Crystal record: Ca4Se3Te (I4/mmm)

This crystal was derived from Ba4Se3Te (I4/mmm) by replacing Ba by Ca.

How was it computed?
The geometry is from r2SCAN (our DFT code, 500 eV cutoff) under symmetry constraints. Single-point runs followed with the hybrid HSE06 (VASP). Values from PBEsol (our DFT code) follow a separate relaxation.

Computing times, on virtual CPUs of a shared Intel Xeon server
Method | k-points | One run
r2SCAN (our DFT code) | 5×5×5 | 2.4 min on 1 CPU
PBEsol (our DFT code) | 5×5×5 | 74 s on 1 CPU
ωB97X (VASP) | 3×3×3 | not given
HSE06 (VASP) | 3×3×3 | not given
One run is the wall time to compute the 8-atom cell from scratch, at fixed geometry with those k-points, plus any analysis of its bands, orbitals and charges, which differs between methods.

Spin-orbit coupling is left out of the properties listed below, though the crystal holds Te.

Where are the atoms?
The crystal is tetragonal (I4/mmm). Its primitive cell in extended XYZ format, in Å:
8
Lattice="0 6.0421 -4.2884 0 6.0421 4.2884 4.2884 -6.0421 0" pbc="T T T"
Se 0 6.042 0
Se 2.144 3.021 -2.144
Se 2.144 3.021 2.144
Te 0 0 0
Ca 2.144 0 -2.144
Ca 2.144 0 2.144
Ca 0 3.133 0
Ca 0 8.952 0

What does the calculation predict?
Band gap (eV): r2SCAN gives 2.33, HSE06 gives 2.80, PBEsol gives 1.71
Formation energy (eV/atom): r2SCAN gives −2.195, PBEsol gives −1.925
Volume per atom (Å³): r2SCAN gives 27.78, PBEsol gives 26.81
Mean static permittivity: r2SCAN gives 12.1, PBEsol gives 13.0
Bulk modulus (GPa): PBEsol gives 48
Harmonic-mean hole mass (m_e): r2SCAN gives 0.41, PBEsol gives 0.36

In r2SCAN the gap is direct; the valence edge is mainly Se p and Te p; the conduction edge is mainly Ca d. ωB97X typically makes a semiconductor's gap 4.2 eV too wide. The hybrid ωB97X in the program VASP disagrees on the band gap, giving 7.14 eV. GLLB-SC in the program GPAW has no result, as it didn't converge within the allowed steps.

What is known of its stability?
At 0 K, r2SCAN finds no imaginary vibration at the zone centre.